Relaxed structures: CaH2

In CaH2, every Ca atom was replaced by Mg, Sr, Ba or Pb. Each began in the structure of CaH2, and the atoms and the lattice relaxed within its symmetry.

BaH2 (Pnma), relaxed in PBEsol (VASP):
{"group": "Pnma", "cell": {"a": 6.695, "b": 4.119, "c": 7.758}, "sites": [["Ba", "4c", 0.2398, 0.25, 0.8876], ["H", "4c", 0.0284, 0.75, 0.685], ["H", "4c", 0.1468, 0.75, 0.0714]]}

SrH2 (Pnma), held on the lattice of CaH2, relaxed in PBEsol (VASP):
{"group": "Pnma", "cell": {"a": 5.808, "b": 3.532, "c": 6.682}, "sites": [["H", "4c", 0.0277, 0.75, 0.6935], ["H", "4c", 0.1475, 0.75, 0.0716], ["Sr", "4c", 0.2435, 0.25, 0.8882]]}
